Trigonal Ni3Si5Sb from first principles

Ni3Si5Sb was derived from Ni3Si5As (P3m1; itself made from NiSi2 by substitution) by replacing As by Sb.

We optimised the atoms and lattice with plane-wave PBEsol in VASP, keeping the symmetry. For comparison we relaxed it with the machine-learned potential SevenNet-0.

Computing times, on virtual CPUs of a shared server
Method | k-points | One run
PBEsol (VASP) | 10×10×4 | 2.5 min on 1 CPU
SevenNet-0 | n/a | under 1 s on 1 CPU
One run is the wall time to compute the 9-atom cell from scratch, at fixed geometry with those k-points, plus any analysis of its bands, orbitals and charges, which differs between methods.

A machine-learned potential finds that this structure, once disturbed, distorts and gains at least 29 meV per atom. The density of states is a broadened average over interpolated bands, and can be 20% or more from the value at the Fermi level itself. The properties listed below are for a state with no moment on Ni.

data_Ni3Si5Sb
_symmetry_space_group_name_H-M 'P3m1'
_symmetry_Int_Tables_number 156
_cell_length_a 3.815
_cell_length_b 3.815
_cell_length_c 10.404
_cell_angle_alpha 90
_cell_angle_beta 90
_cell_angle_gamma 120
loop_
_atom_site_label
_atom_site_fract_x
_atom_site_fract_y
_atom_site_fract_z
Si1 0.6667 0.3333 0.0737
Si2 0 0 0.2177
Si3 0.6667 0.3333 0.6263
Si4 0 0 0.7684
Si5 0.3333 0.6667 0.918
Ni1 0 0 0.9916
Ni2 0.6667 0.3333 0.2902
Ni3 0.3333 0.6667 0.6953
Sb1 0.3333 0.6667 0.4187

At 0 K, SevenNet-0 finds no imaginary vibration in a supercell of 36 atoms.

Property | PBEsol | SevenNet-0
Formation energy (eV/atom) | −0.340 | −0.329
Volume per atom (Å³) | 14.57 | 14.65
Bulk modulus (GPa) | n/a | 110
Density of states at E_F (states/eV per atom) | 0.22 | n/a

It has no band gap in PBEsol. The tight-binding model GFN1-xTB has no result, as it relaxes the parent to another structure.